Relaxed structures: InSe

Sheets with different numbers of (0001) layers were taken from layered InSe, stacked as in the bulk. Each sheet stands free in vacuum, and its atoms and in-plane lattice relaxed.

A sheet of InSe (R3m), 1 layer, relaxed in PBE+D4 (CP2K):
4
Lattice="4.0291 0 0 -2.0145 3.4893 0 0 0 18.3632" pbc="T T F"
Se 0 2.326 6.476
In 0 0 7.783
In 0 0 10.581
Se 0 2.326 11.888

A sheet of InSe (R3m), 2 layers, relaxed in PBE+D4 (CP2K):
8
Lattice="4.0342 0 0 -2.0171 3.4937 0 0 0 26.6684" pbc="T T F"
Se 0 2.329 6.44
In 0 0 7.745
In 0 0 10.541
Se 0 2.329 11.841
Se 2.017 1.165 14.827
In 0 2.329 16.129
In 0 2.329 18.925
Se 2.017 1.165 20.23

A sheet of InSe (R3m), 3 layers, relaxed in LDA (Quantum ESPRESSO):
12
Lattice="3.9618 0 0 -1.9809 3.431 0 0 0 34.9737" pbc="T T F"
Se 0 2.287 6.704
In 0 0 7.974
In 0 0 10.712
Se 0 2.287 11.986
Se 1.981 1.144 14.844
In 0 2.287 16.12
In 0 2.287 18.859
Se 1.981 1.144 20.132
Se 0 0 22.986
In 1.981 1.144 24.262
In 1.981 1.144 27
Se 0 0 28.27

A sheet of InSe (R3m), 3 layers, relaxed in PBE+D4 (CP2K):
12
Lattice="4.0402 0 0 -2.0201 3.4989 0 0 0 34.9737" pbc="T T F"
Se 0 2.333 6.482
In 0 0 7.783
In 0 0 10.581
Se 0 2.333 11.874
Se 2.02 1.166 14.798
In 0 2.333 16.093
In 0 2.333 18.883
Se 2.02 1.166 20.175
Se 0 0 23.1
In 2.02 1.166 24.395
In 2.02 1.166 27.193
Se 0 0 28.493
